Relaxed structures: Al3PAs2

Biaxial strain was applied to Al3PAs2 in the (0001) plane. Positive strain is tensile. Indices refer to the conventional cell of the ordered crystal (P3m1). On the cubic axes of the simpler crystal in which P and As aren't told apart, (0001) is of the type {111}. The atoms and the rest of the lattice relaxed, so that the only stress is the imposed one.

Al3PAs2 (P3m1), -0.5% biaxial strain in the (0001) plane, relaxed in PBEsol (VASP):
{"group": "P3m1", "cell": {"a": 3.947, "c": 9.745}, "sites": [["Al", "1a", 0, 0, 0.9995], ["Al", "1b", "1/3", "2/3", 0.6596], ["Al", "1c", "2/3", "1/3", 0.3395], ["As", "1a", 0, 0, 0.7477], ["As", "1c", "2/3", "1/3", 0.0874], ["P", "1b", "1/3", "2/3", 0.4163]]}

Al3PAs2 (P3m1), +0.5% biaxial strain in the (0001) plane, relaxed in PBEsol (VASP):
{"group": "P3m1", "cell": {"a": 3.986, "c": 9.692}, "sites": [["Al", "1a", 0, 0, 0.0003], ["Al", "1b", "1/3", "2/3", 0.6604], ["Al", "1c", "2/3", "1/3", 0.3403], ["As", "1a", 0, 0, 0.7468], ["As", "1c", "2/3", "1/3", 0.0865], ["P", "1b", "1/3", "2/3", 0.4156]]}

Al3PAs2 (P3m1), +1% biaxial strain in the (0001) plane, relaxed in PBEsol (VASP):
{"group": "P3m1", "cell": {"a": 4.006, "c": 9.666}, "sites": [["Al", "1a", 0, 0, 0.0007], ["Al", "1b", "1/3", "2/3", 0.6608], ["Al", "1c", "2/3", "1/3", 0.3406], ["As", "1a", 0, 0, 0.7464], ["As", "1c", "2/3", "1/3", 0.0861], ["P", "1b", "1/3", "2/3", 0.4153]]}

Al3PAs2 (P3m1), +1% biaxial strain in the (0001) plane, other dimensions held, relaxed in PBEsol (VASP):
{"group": "P3m1", "cell": {"a": 4.006, "c": 9.718}, "sites": [["Al", "1a", 0, 0, 0.0004], ["Al", "1b", "1/3", "2/3", 0.6605], ["Al", "1c", "2/3", "1/3", 0.3403], ["As", "1a", 0, 0, 0.7467], ["As", "1c", "2/3", "1/3", 0.0864], ["P", "1b", "1/3", "2/3", 0.4156]]}
